Computed properties of Ta2WPtGe4 (Pm)

This crystal was built from Ti2WPtSi4 (Pm; itself made from TiSi by substitution) by replacing Ti by Ta, then replacing Si by Ge.

Method
PBE: plane-wave DFT (GPAW), gave the structure
PET-OMat-S: machine-learned potential, relaxed for itself

Computing times, on virtual CPUs of a shared server
Method | k-points | One run
PBE (GPAW) | 8×9×6 | 2.5 min on 4 CPUs
PET-OMat-S | n/a | under 1 s on 1 CPU
One run is the wall time to compute the 8-atom cell from scratch, at fixed geometry with those k-points, plus any analysis of its bands, orbitals and charges, which differs between methods.

The density of states is a broadened average over interpolated bands, and can be 20% or more from the value at the Fermi level itself.

Structure
{"space_group": "Pm (No. 6)", "abc_angstrom": [4.812, 4.473, 6.178], "angles": [90, 97.3, 90], "sites": [["Ge", "1b", 0.7488, 0.5, 0.5178], ["Ge", "1a", 0.2406, 0, 0.4677], ["Ge", "1a", 0.3261, 0, 0.9683], ["Ge", "1b", 0.6872, 0.5, 0.039], ["Ta", "1a", 0.8167, 0, 0.7764], ["Ta", "1b", 0.2053, 0.5, 0.2096], ["W", "1a", 0.7071, 0, 0.3027], ["Pt", "1b", 0.2683, 0.5, 0.7185]]}

Properties
Property | PBE | PET-OMat-S
Formation energy (eV/atom) | 0.059 | 0.050
Volume per atom (Å³) | 16.49 | 16.50
Density of states within 0.4 eV of E_F (states/eV per atom) | 0.64 | n/a

It has no band gap in PBE.

Stability
At 0 K, PET-OMat-S finds almost no stiffness against one strain. In PBE it is unstable against its elements.